Relaxed structures: Pt2Al

In Pt2Al, a fraction x of the Pt atoms was replaced by Ni. Every composition used one cell of 12 atoms with 8 of these sites, and the atoms and the lattice relaxed.

Pt2Al (Pnma), relaxed in r2SCAN (our DFT code):
{"group": "Pnma", "cell": {"a": 5.418, "b": 4.07, "c": 7.941}, "sites": [["Al", "4c", 0.1892, 0.25, 0.1035], ["Pt", "4c", 0.0457, 0.25, 0.7907], ["Pt", "4c", 0.1594, 0.25, 0.431]]}

Pt2Al (Pnma), relaxed in PBEsol (our DFT code):
{"group": "Pnma", "cell": {"a": 5.392, "b": 4.059, "c": 7.917}, "sites": [["Al", "4c", 0.1865, 0.25, 0.1027], ["Pt", "4c", 0.0471, 0.25, 0.788], ["Pt", "4c", 0.1597, 0.25, 0.4308]]}

Pt2Al (Pnma), relaxed in LDA (VASP):
{"group": "Pnma", "cell": {"a": 5.369, "b": 4.042, "c": 7.877}, "sites": [["Al", "4c", 0.1873, 0.25, 0.1028], ["Pt", "4c", 0.0462, 0.25, 0.7885], ["Pt", "4c", 0.1599, 0.25, 0.4308]]}

Pt2Al (Pnma), relaxed in mBEEF (VASP):
{"group": "Pnma", "cell": {"a": 5.337, "b": 4.011, "c": 7.898}, "sites": [["Al", "4c", 0.1815, 0.25, 0.1024], ["Pt", "4c", 0.0534, 0.25, 0.7856], ["Pt", "4c", 0.1584, 0.25, 0.4305]]}

Pt2Al (Pnma), relaxed in HSE06 (our DFT code):
{"group": "Pnma", "cell": {"a": 5.42, "b": 4.056, "c": 7.924}, "sites": [["Al", "4c", 0.1914, 0.25, 0.1044], ["Pt", "4c", 0.0452, 0.25, 0.7913], ["Pt", "4c", 0.1595, 0.25, 0.4313]]}

NiPt7Al4 (Pm), relaxed in PBEsol (our DFT code):
{"group": "Pm", "cell": {"a": 5.325, "b": 4.03, "c": 7.87, "beta": 90.41}, "sites": [["Al", "1a", 0.1844, 0, 0.0997], ["Al", "1a", 0.6796, 0, 0.4019], ["Al", "1b", 0.3202, 0.5, 0.6054], ["Al", "1b", 0.8186, 0.5, 0.8956], ["Ni", "1a", 0.5523, 0, 0.7206], ["Pt", "1a", 0.051, 0, 0.7811], ["Pt", "1a", 0.1617, 0, 0.4341], ["Pt", "1a", 0.6606, 0, 0.0633], ["Pt", "1b", 0.3468, 0.5, 0.9245], ["Pt", "1b", 0.4521, 0.5, 0.2862], ["Pt", "1b", 0.8212, 0.5, 0.5734], ["Pt", "1b", 0.9514, 0.5, 0.2142]]}

NiPtAl (Pnma), relaxed in r2SCAN (our DFT code):
{"group": "Pnma", "cell": {"a": 5.366, "b": 3.808, "c": 7.663}, "sites": [["Al", "4c", 0.1789, 0.25, 0.0972], ["Ni", "4c", 0.1379, 0.25, 0.4274], ["Pt", "4c", 0.0772, 0.25, 0.7741]]}

NiPtAl (Pnma), relaxed in PBEsol (our DFT code):
{"group": "Pnma", "cell": {"a": 5.343, "b": 3.809, "c": 7.635}, "sites": [["Al", "4c", 0.1799, 0.25, 0.0965], ["Ni", "4c", 0.1408, 0.25, 0.4265], ["Pt", "4c", 0.0751, 0.25, 0.7724]]}

NiPtAl (Pnma), relaxed in LDA (VASP):
{"group": "Pnma", "cell": {"a": 5.29, "b": 3.873, "c": 7.417}, "sites": [["Al", "4c", 0.2012, 0.25, 0.0977], ["Ni", "4c", 0.1648, 0.25, 0.4285], ["Pt", "4c", 0.0479, 0.25, 0.7746]]}

NiPtAl (Pnma), relaxed in mBEEF (VASP):
{"group": "Pnma", "cell": {"a": 5.262, "b": 3.869, "c": 7.475}, "sites": [["Al", "4c", 0.1946, 0.25, 0.0992], ["Ni", "4c", 0.165, 0.25, 0.4298], ["Pt", "4c", 0.0535, 0.25, 0.7735]]}

NiPtAl (Pnma), relaxed in HSE06 (our DFT code):
{"group": "Pnma", "cell": {"a": 5.34, "b": 3.893, "c": 7.48}, "sites": [["Al", "4c", 0.2049, 0.25, 0.0995], ["Ni", "4c", 0.1648, 0.25, 0.4297], ["Pt", "4c", 0.0472, 0.25, 0.7781]]}

Ni7PtAl4 (Pm), relaxed in PBEsol (our DFT code):
{"group": "Pm", "cell": {"a": 5.028, "b": 3.754, "c": 7.407, "beta": 90.7}, "sites": [["Al", "1a", 0.3228, 0, 0.4085], ["Al", "1a", 0.8362, 0, 0.092], ["Al", "1b", 0.1666, 0.5, 0.899], ["Al", "1b", 0.674, 0.5, 0.6038], ["Ni", "1a", 0.3385, 0, 0.0678], ["Ni", "1a", 0.4278, 0, 0.7378], ["Ni", "1a", 0.8561, 0, 0.4301], ["Ni", "1a", 0.9291, 0, 0.7645], ["Ni", "1b", 0.0725, 0.5, 0.2323], ["Ni", "1b", 0.1536, 0.5, 0.575], ["Ni", "1b", 0.6511, 0.5, 0.9219], ["Pt", "1b", 0.5717, 0.5, 0.2673]]}

Ni2Al (Pnma), relaxed in r2SCAN (our DFT code):
{"group": "Pnma", "cell": {"a": 4.938, "b": 3.723, "c": 7.325}, "sites": [["Al", "4c", 0.1659, 0.25, 0.0976], ["Ni", "4c", 0.0741, 0.25, 0.7638], ["Ni", "4c", 0.1524, 0.25, 0.4268]]}

Ni2Al (Pnma), relaxed in PBEsol (our DFT code):
{"group": "Pnma", "cell": {"a": 4.941, "b": 3.705, "c": 7.334}, "sites": [["Al", "4c", 0.165, 0.25, 0.0977], ["Ni", "4c", 0.077, 0.25, 0.7632], ["Ni", "4c", 0.1507, 0.25, 0.4263]]}

Ni2Al (Pnma), relaxed in mBEEF (VASP):
{"group": "Pnma", "cell": {"a": 4.907, "b": 3.734, "c": 7.266}, "sites": [["Al", "4c", 0.1723, 0.25, 0.0999], ["Ni", "4c", 0.0678, 0.25, 0.7665], ["Ni", "4c", 0.1575, 0.25, 0.4292]]}

Ni2Al (Pnma), relaxed in HSE06 (our DFT code):
{"group": "Pnma", "cell": {"a": 4.941, "b": 3.741, "c": 7.283}, "sites": [["Al", "4c", 0.1754, 0.25, 0.0998], ["Ni", "4c", 0.065, 0.25, 0.7686], ["Ni", "4c", 0.159, 0.25, 0.4287]]}
